Relaxed structures: RuAs2

A uniaxial stress strained RuAs2 along [010]. Positive strain is tensile. The atoms and the rest of the lattice relaxed, so that the only stress is the imposed one.

RuAs2 (Pnnm), relaxed in WC (SIESTA):
{"group": "Pnnm", "cell": {"a": 5.483, "b": 6.216, "c": 2.987}, "sites": [["As", "4g", 0.1703, 0.3643, 0], ["Ru", "2a", 0, 0, 0]]}

RuAs2 (Pnnm), +0.5% uniaxial strain along [010], relaxed in PBEsol (VASP):
{"group": "Pnnm", "cell": {"a": 5.422, "b": 6.201, "c": 2.966}, "sites": [["As", "4g", 0.1705, 0.3644, 0], ["Ru", "2a", 0, 0, 0]]}

RuAs2 (Pnnm), +0.5% uniaxial strain along [010], relaxed in WC (SIESTA):
{"group": "Pnnm", "cell": {"a": 5.474, "b": 6.247, "c": 2.986}, "sites": [["As", "4g", 0.1699, 0.364, 0], ["Ru", "2a", 0, 0, 0]]}

RuAs2 (Pnnm), +1% uniaxial strain along [010], relaxed in PBEsol (VASP):
{"group": "Pnnm", "cell": {"a": 5.413, "b": 6.232, "c": 2.966}, "sites": [["As", "4g", 0.1702, 0.3642, 0], ["Ru", "2a", 0, 0, 0]]}

RuAs2 (Pnnm), +1% uniaxial strain along [010], relaxed in WC (SIESTA):
{"group": "Pnnm", "cell": {"a": 5.465, "b": 6.278, "c": 2.986}, "sites": [["As", "4g", 0.1696, 0.3637, 0], ["Ru", "2a", 0, 0, 0]]}

RuAs2 (Pnnm), +1.5% uniaxial strain along [010], relaxed in PBEsol (VASP):
{"group": "Pnnm", "cell": {"a": 5.404, "b": 6.262, "c": 2.966}, "sites": [["As", "4g", 0.1699, 0.3639, 0], ["Ru", "2a", 0, 0, 0]]}

RuAs2 (Pnnm), +1.5% uniaxial strain along [010], relaxed in RPBE (GPAW):
{"group": "Pnnm", "cell": {"a": 5.488, "b": 6.368, "c": 3.027}, "sites": [["As", "4g", 0.1701, 0.3647, 0], ["Ru", "2a", 0, 0, 0]]}

RuAs2 (Pnnm), +1.5% uniaxial strain along [010], relaxed in r2SCAN (VASP):
{"group": "Pnnm", "cell": {"a": 5.412, "b": 6.295, "c": 3.0}, "sites": [["As", "4g", 0.17, 0.366, 0], ["Ru", "2a", 0, 0, 0]]}

RuAs2 (Pnnm), +1.5% uniaxial strain along [010], relaxed in WC (SIESTA):
{"group": "Pnnm", "cell": {"a": 5.456, "b": 6.309, "c": 2.986}, "sites": [["As", "4g", 0.1693, 0.3634, 0], ["Ru", "2a", 0, 0, 0]]}

RuAs2 (Pnnm), +1.5% uniaxial strain along [010], other dimensions held, relaxed in PBEsol (VASP):
{"group": "Pnnm", "cell": {"a": 5.431, "b": 6.262, "c": 2.967}, "sites": [["As", "4g", 0.1703, 0.3641, 0], ["Ru", "2a", 0, 0, 0]]}

RuAs2 (Pnnm), +1.5% uniaxial strain along [010], other dimensions held, relaxed in WC (SIESTA):
{"group": "Pnnm", "cell": {"a": 5.483, "b": 6.309, "c": 2.986}, "sites": [["As", "4g", 0.1696, 0.3636, 0], ["Ru", "2a", 0, 0, 0]]}
